Relaxed structures: Fe3CoTe4

Biaxial strain was applied to Fe3CoTe4 in the (001) plane. Positive strain is tensile. The atoms and the rest of the lattice relaxed, so that the only stress is the imposed one.

Fe3CoTe4 (P-4m2), -3% biaxial strain in the (001) plane, spin-polarized, relaxed in rev-vdW-DF2 (VASP):
{"group": "P-4m2", "cell": {"a": 3.571, "c": 12.963}, "sites": [["Co", "1d", 0, 0, 0.5], ["Fe", "1a", 0, 0, 0], ["Fe", "1b", 0.5, 0.5, 0], ["Fe", "1c", 0.5, 0.5, 0.5], ["Te", "2g", 0, 0.5, 0.3644], ["Te", "2g", 0, 0.5, 0.8567]]}

Fe3CoTe4 (P-4m2), -1.5% biaxial strain in the (001) plane, spin-polarized, relaxed in rev-vdW-DF2 (VASP):
{"group": "P-4m2", "cell": {"a": 3.626, "c": 12.721}, "sites": [["Co", "1d", 0, 0, 0.5], ["Fe", "1a", 0, 0, 0], ["Fe", "1b", 0.5, 0.5, 0], ["Fe", "1c", 0.5, 0.5, 0.5], ["Te", "2g", 0, 0.5, 0.3666], ["Te", "2g", 0, 0.5, 0.8562]]}

Fe3CoTe4 (P-4m2), +1.5% biaxial strain in the (001) plane, spin-polarized, relaxed in rev-vdW-DF2 (VASP):
{"group": "P-4m2", "cell": {"a": 3.737, "c": 12.401}, "sites": [["Co", "1d", 0, 0, 0.5], ["Fe", "1a", 0, 0, 0], ["Fe", "1b", 0.5, 0.5, 0], ["Fe", "1c", 0.5, 0.5, 0.5], ["Te", "2g", 0, 0.5, 0.3689], ["Te", "2g", 0, 0.5, 0.8564]]}

Fe3CoTe4 (P-4m2), +3% biaxial strain in the (001) plane, spin-polarized, relaxed in rev-vdW-DF2 (VASP):
{"group": "P-4m2", "cell": {"a": 3.792, "c": 12.256}, "sites": [["Co", "1d", 0, 0, 0.5], ["Fe", "1a", 0, 0, 0], ["Fe", "1b", 0.5, 0.5, 0], ["Fe", "1c", 0.5, 0.5, 0.5], ["Te", "2g", 0, 0.5, 0.3701], ["Te", "2g", 0, 0.5, 0.8562]]}

Fe3CoTe4 (P-4m2), +3% biaxial strain in the (001) plane, other dimensions held, spin-polarized, relaxed in rev-vdW-DF2 (VASP):
{"group": "P-4m2", "cell": {"a": 3.792, "c": 12.557}, "sites": [["Co", "1d", 0, 0, 0.5], ["Fe", "1a", 0, 0, 0], ["Fe", "1b", 0.5, 0.5, 0], ["Fe", "1c", 0.5, 0.5, 0.5], ["Te", "2g", 0, 0.5, 0.3728], ["Te", "2g", 0, 0.5, 0.8585]]}
